Relaxed structures: VN

The crystal structure of VN was changed from rocksalt to NiAs type or zinc blende. The composition was held, and the atoms and the lattice relaxed within each structure's symmetry.

VN (P63/mmc), relaxed in WC (GPAW):
{"group": "P6_3/mmc", "cell": {"a": 2.731, "c": 5.279}, "sites": [["N", "2c", "1/3", "2/3", 0.25], ["V", "2a", 0, 0, 0]]}

VN (P63/mmc), relaxed in MS2 (VASP):
{"group": "P6_3/mmc", "cell": {"a": 2.736, "c": 5.294}, "sites": [["N", "2c", "1/3", "2/3", 0.25], ["V", "2a", 0, 0, 0]]}

VN (F-43m), relaxed in r2SCAN (VASP):
{"group": "F-43m", "cell": {"a": 4.411}, "sites": [["N", "4d", 0.25, 0.25, 0.75], ["V", "4a", 0, 0, 0]]}

VN (F-43m), relaxed in WC (GPAW):
{"group": "F-43m", "cell": {"a": 4.399}, "sites": [["N", "4d", 0.25, 0.25, 0.75], ["V", "4a", 0, 0, 0]]}

VN (F-43m), relaxed in MS2 (VASP):
{"group": "F-43m", "cell": {"a": 4.422}, "sites": [["N", "4d", 0.25, 0.25, 0.75], ["V", "4a", 0, 0, 0]]}
